Relaxed structures: NaLiTaNbO6

In NaLiTaNbO6, every Na atom was replaced by H, K or Ag. Each began in the structure of NaLiTaNbO6, and the atoms and the lattice relaxed within its symmetry.

NaLiTaNbO6 (R3), relaxed in SCAN (VASP):
{"group": "R3", "cell": {"a": 5.33, "c": 13.859}, "sites": [["Li", "3a", 0, 0, 0.7897], ["Na", "3a", 0, 0, 0.272], ["Nb", "3a", 0, 0, 0.5031], ["O", "9b", 0.0561, 0.3354, 0.0721], ["O", "9b", 0.0886, 0.7425, 0.5709], ["Ta", "3a", 0, 0, 0.0061]]}

LiHTaNbO6 (R3), unstable to distortion according to a learned potential, relaxed in SCAN (VASP):
{"group": "R3", "cell": {"a": 4.866, "c": 14.201}, "sites": [["H", "3a", 0, 0, 0.7587], ["Li", "3a", 0, 0, 0.2046], ["Nb", "3a", 0, 0, 0.4938], ["O", "9b", 0.0043, 0.3589, 0.2565], ["O", "9b", 0.0107, 0.654, 0.4268], ["Ta", "3a", 0, 0, 0.993]]}

KLiTaNbO6 (R3), unstable to distortion according to a learned potential, relaxed in PBEsol (VASP):
{"group": "R3", "cell": {"a": 5.529, "c": 13.905}, "sites": [["K", "3a", 0, 0, 0.7491], ["Li", "3a", 0, 0, 0.1993], ["Nb", "3a", 0, 0, 0.4984], ["O", "9b", 0.0015, 0.442, 0.2575], ["O", "9b", 0.0097, 0.5293, 0.762], ["Ta", "3a", 0, 0, 0.9947]]}

KLiTaNbO6 (R3), unstable to distortion according to a learned potential, relaxed in SCAN (VASP):
{"group": "R3", "cell": {"a": 5.554, "c": 13.99}, "sites": [["K", "3a", 0, 0, 0.7485], ["Li", "3a", 0, 0, 0.1973], ["Nb", "3a", 0, 0, 0.4973], ["O", "9b", 0.012, 0.5322, 0.7626], ["O", "9b", 0.1063, 0.335, 0.5921], ["Ta", "3a", 0, 0, 0.9931]]}

LiAgTaNbO6 (R3), relaxed in PBEsol (VASP):
{"group": "R3", "cell": {"a": 5.335, "c": 13.875}, "sites": [["Ag", "3a", 0, 0, 0.2524], ["Li", "3a", 0, 0, 0.7896], ["Nb", "3a", 0, 0, 0.5012], ["O", "9b", 0.0559, 0.335, 0.0765], ["O", "9b", 0.0969, 0.7542, 0.5734], ["Ta", "3a", 0, 0, 0.007]]}

LiAgTaNbO6 (R3), relaxed in SCAN (VASP):
{"group": "R3", "cell": {"a": 5.37, "c": 13.954}, "sites": [["Ag", "3a", 0, 0, 0.2554], ["Li", "3a", 0, 0, 0.7921], ["Nb", "3a", 0, 0, 0.5024], ["O", "9b", 0.0022, 0.3899, 0.7417], ["O", "9b", 0.0992, 0.7536, 0.5722], ["Ta", "3a", 0, 0, 0.0083]]}

LiAgTaNbO6 (R3), held on the lattice of NaLiTaNbO6, relaxed in PBEsol (VASP):
{"group": "R3", "cell": {"a": 5.336, "c": 13.762}, "sites": [["Ag", "3a", 0, 0, 0.7481], ["Li", "3a", 0, 0, 0.2114], ["Nb", "3a", 0, 0, 0.4988], ["O", "9b", 0.002, 0.3878, 0.2566], ["O", "9b", 0.0095, 0.58, 0.7596], ["Ta", "3a", 0, 0, 0.9929]]}

LiAgTaNbO6 (R3), held on the lattice of NaLiTaNbO6, relaxed in SCAN (VASP):
{"group": "R3", "cell": {"a": 5.333, "c": 13.854}, "sites": [["Ag", "3a", 0, 0, 0.7445], ["Li", "3a", 0, 0, 0.2095], ["Nb", "3a", 0, 0, 0.4981], ["O", "9b", 0.0128, 0.5816, 0.7606], ["O", "9b", 0.05, 0.335, 0.5914], ["Ta", "3a", 0, 0, 0.9917]]}
